Crystal record: Cs3RbSn4Sb4 (Cm)

Cs3RbSn4Sb4 was built from CsSnBi (P63mc) by replacing 25% of the Cs by Rb in an ordered pattern, then replacing Bi by Sb.

The geometry is from r2SCAN (VASP, 450 eV cutoff) under symmetry constraints. Single-point runs followed with the hybrid HSE06 (VASP). Values from PBEsol (VASP) follow a separate relaxation.

Computing times, on virtual CPUs of a shared AMD EPYC server
Method | k-points | One run
r2SCAN (VASP) | 6×4×6 | not given
r2SCAN (GPAW) | 6×4×6 | 71 min on 8 CPUs
PBEsol (VASP) | 6×4×6 | not given
LAK (VASP) | 6×4×6 | not given
r2SCAN-L (VASP) | 6×4×6 | not given
B1WC (VASP) | 3×2×3 | not given
HSE06 (VASP) | 3×2×3 | not given
One run is the wall time to compute the 12-atom cell from scratch, at fixed geometry with those k-points, plus any analysis of its bands, orbitals and charges, which differs between methods.

Spin-orbit coupling is left out of the properties listed below, though the crystal holds Sb.

data_Cs3RbSn4Sb4
_symmetry_space_group_name_H-M 'Cm'
_symmetry_Int_Tables_number 8
_cell_length_a 29.369
_cell_length_b 4.499
_cell_length_c 7.773
_cell_angle_alpha 90
_cell_angle_beta 105.32
_cell_angle_gamma 90
loop_
_atom_site_label
_atom_site_fract_x
_atom_site_fract_y
_atom_site_fract_z
Sn1 0.1013 0 0.1041
Sn2 0.6008 0 0.5966
Sn3 0.3529 0 0.3535
Sn4 0.8557 0 0.8569
Rb1 0.9992 0 0.3322
Cs1 0.4984 0 0.8316
Cs2 0.7484 0 0.4149
Cs3 0.2492 0 0.916
Sb1 0.1507 0 0.4848
Sb2 0.6492 0 0.9807
Sb3 0.9025 0 0.5646
Sb4 0.4039 0 0.0763

At 0 K, the machine-learned potential MACE-MPA-0 finds no imaginary vibration in a supercell of 24 atoms.

Property | Method and value
Band gap (eV) | r2SCAN gives 0.42, HSE06 gives 0.53, PBEsol gives 0.30
Formation energy (eV/atom) | r2SCAN gives −0.435, PBEsol gives −0.347
Volume per atom (Å³) | r2SCAN gives 41.27, PBEsol gives 39.63
Harmonic-mean electron mass (m_e) | r2SCAN gives 0.156, PBEsol gives 0.335
Harmonic-mean hole mass (m_e) | r2SCAN gives 0.26, PBEsol gives 0.21

In r2SCAN the gap is indirect; the conduction edge is mainly Sn p and Sb s.